Relaxed structures: Ni2InBi

Films of Ni2InBi with (100) faces were cut to different thicknesses. Each has the bulk's composition, and bare surfaces. Indices refer to the conventional cell of the ordered crystal (Pmn21). The in-plane lattice was held at the bulk's, and all atoms relaxed.

Ni2InBi (Pmn21), relaxed in optB88-vdW (SIESTA):
{"group": "Pmn2_1", "cell": {"a": 4.109, "b": 6.536, "c": 5.404}, "sites": [["Bi", "2a", 0, 0.9207, 0.3763], ["In", "2a", 0, 0.4269, 0.1343], ["Ni", "2a", 0, 0.303, 0.6354], ["Ni", "2a", 0, 0.7612, 0.854]]}

The (100) surface of Ni2InBi (Pmn21), 4.0 Å film, relaxed in PBEsol (VASP):
8
Lattice="6.4337 0 0 0 5.2802 0 0 0 14.9951" pbc="T T F"
Bi 0.315 0 5.7
In 3.22 2.64 6.671
Ni 5.216 1.236 7.366
Ni 5.216 4.045 7.366
Ni 1.218 1.405 7.629
Ni 1.218 3.876 7.63
In 3.213 0 8.324
Bi 6.119 2.64 9.295

The (100) surface of Ni2InBi (Pmn21), 4.0 Å film, relaxed in optB88-vdW (SIESTA):
8
Lattice="6.5358 0 0 0 5.4042 0 0 0 14.9951" pbc="T T F"
Bi 0.156 0 5.636
In 3.32 2.702 6.55
Ni 5.284 1.265 7.468
Ni 1.252 1.437 7.526
Ni 1.252 3.967 7.527
Ni 5.284 4.139 7.469
In 3.216 0 8.445
Bi 6.38 2.702 9.359

The (100) surface of Ni2InBi (Pmn21), 6.0 Å film, relaxed in PBEsol (VASP):
12
Lattice="6.4337 0 0 0 5.2802 0 0 0 16.9902" pbc="T T F"
Bi 0.52 4.683 6.231
Ni 4.489 0.618 6.653
Ni 1.502 1.927 6.678
In 3.697 3.3 6.678
In 2.729 0.61 8.495
Bi 5.977 1.89 8.495
Ni 1.504 3.625 8.495
Ni 5.318 4.5 8.495
Ni 4.489 0.618 10.337
Ni 1.502 1.927 10.312
In 3.697 3.3 10.312
Bi 0.52 4.683 10.759

The (100) surface of Ni2InBi (Pmn21), 6.0 Å film, relaxed in optB88-vdW (SIESTA):
12
Lattice="6.5358 0 0 0 5.4042 0 0 0 16.9902" pbc="T T F"
Bi 0.536 4.816 6.164
Ni 4.512 0.616 6.614
In 3.782 3.366 6.559
Ni 1.571 1.971 6.677
In 2.765 0.594 8.495
Bi 6.048 1.952 8.495
Ni 1.51 3.716 8.495
Ni 5.387 4.625 8.495
Ni 1.571 1.971 10.313
Ni 4.512 0.616 10.376
In 3.782 3.366 10.431
Bi 0.536 4.816 10.826

The (100) surface of Ni2InBi (Pmn21), 8.0 Å film, relaxed in PBEsol (VASP):
16
Lattice="6.4337 0 0 0 5.2802 0 0 0 18.9853" pbc="T T F"
Bi 1.093 4.646 6.326
In 3.855 3.378 6.636
Ni 1.819 1.875 6.767
Ni 3.971 0.664 6.859
Bi 6.004 1.821 8.122
Ni 5.535 4.502 8.317
Ni 1.559 3.489 8.697
In 2.6 0.745 8.962
In 3.834 3.385 10.023
Ni 4.874 0.849 10.288
Ni 0.899 1.862 10.668
Bi 0.429 4.461 10.863
Ni 2.463 3.305 12.127
Ni 4.615 4.515 12.219
In 2.579 0.738 12.349
Bi 5.341 2.006 12.659

The (100) surface of Ni2InBi (Pmn21), 8.0 Å film, relaxed in optB88-vdW (SIESTA):
16
Lattice="6.5358 0 0 0 5.4042 0 0 0 18.9853" pbc="T T F"
Bi 0.875 4.775 6.252
In 3.826 3.486 6.458
Ni 4.083 0.71 6.676
Ni 1.827 1.849 6.757
Bi 6.05 1.92 8.146
Ni 5.391 4.658 8.375
Ni 1.577 3.584 8.597
In 2.755 0.634 8.868
In 3.781 3.336 10.117
Ni 4.958 0.882 10.389
Ni 1.145 1.956 10.611
Bi 0.486 4.623 10.839
Ni 4.709 4.551 12.228
Ni 2.453 3.412 12.309
In 2.71 0.784 12.527
Bi 5.661 2.073 12.734
